Relaxed structures: V3Mn2Fe

In V3Mn2Fe, every V atom was replaced by Ti, Nb or Ta. Each began in the structure of V3Mn2Fe, and the atoms and the lattice relaxed within its symmetry.

V3Mn2Fe (P4/mmm), spin-polarized, relaxed in PBEsol:
{"group": "P4/mmm", "cell": {"a": 2.838, "c": 8.486}, "sites": [["Fe", "1d", 0.5, 0.5, 0.5], ["Mn", "2h", 0.5, 0.5, 0.168], ["V", "1a", 0, 0, 0], ["V", "2g", 0, 0, 0.3313]]}

Ti3Mn2Fe (P4/mmm), spin-polarized, relaxed in r2SCAN (doubtful):
{"group": "P4/mmm", "cell": {"a": 3.004, "c": 9.025}, "sites": [["Fe", "1d", 0.5, 0.5, 0.5], ["Mn", "2h", 0.5, 0.5, 0.1667], ["Ti", "1a", 0, 0, 0], ["Ti", "2g", 0, 0, 0.3377]]}

Nb3Mn2Fe (P4/mmm), spin-polarized, relaxed in r2SCAN:
{"group": "P4/mmm", "cell": {"a": 3.055, "c": 9.196}, "sites": [["Fe", "1d", 0.5, 0.5, 0.5], ["Mn", "2h", 0.5, 0.5, 0.1657], ["Nb", "1a", 0, 0, 0], ["Nb", "2g", 0, 0, 0.3314]]}

Ta3Mn2Fe (P4/mmm), spin-polarized, relaxed in r2SCAN:
{"group": "P4/mmm", "cell": {"a": 3.052, "c": 9.123}, "sites": [["Fe", "1d", 0.5, 0.5, 0.5], ["Mn", "2h", 0.5, 0.5, 0.1671], ["Ta", "1a", 0, 0, 0], ["Ta", "2g", 0, 0, 0.3324]]}

Ta3Mn2Fe (P4/mmm), held on the lattice of V3Mn2Fe, spin-polarized, relaxed in PBEsol:
{"group": "P4/mmm", "cell": {"a": 2.838, "c": 8.486}, "sites": [["Fe", "1d", 0.5, 0.5, 0.5], ["Mn", "2h", 0.5, 0.5, 0.1679], ["Ta", "1a", 0, 0, 0], ["Ta", "2g", 0, 0, 0.3333]]}

Ta3Mn2Fe (P4/mmm), held on the lattice of V3Mn2Fe, spin-polarized, relaxed in r2SCAN:
{"group": "P4/mmm", "cell": {"a": 2.978, "c": 8.971}, "sites": [["Fe", "1d", 0.5, 0.5, 0.5], ["Mn", "2h", 0.5, 0.5, 0.1672], ["Ta", "1a", 0, 0, 0], ["Ta", "2g", 0, 0, 0.3327]]}
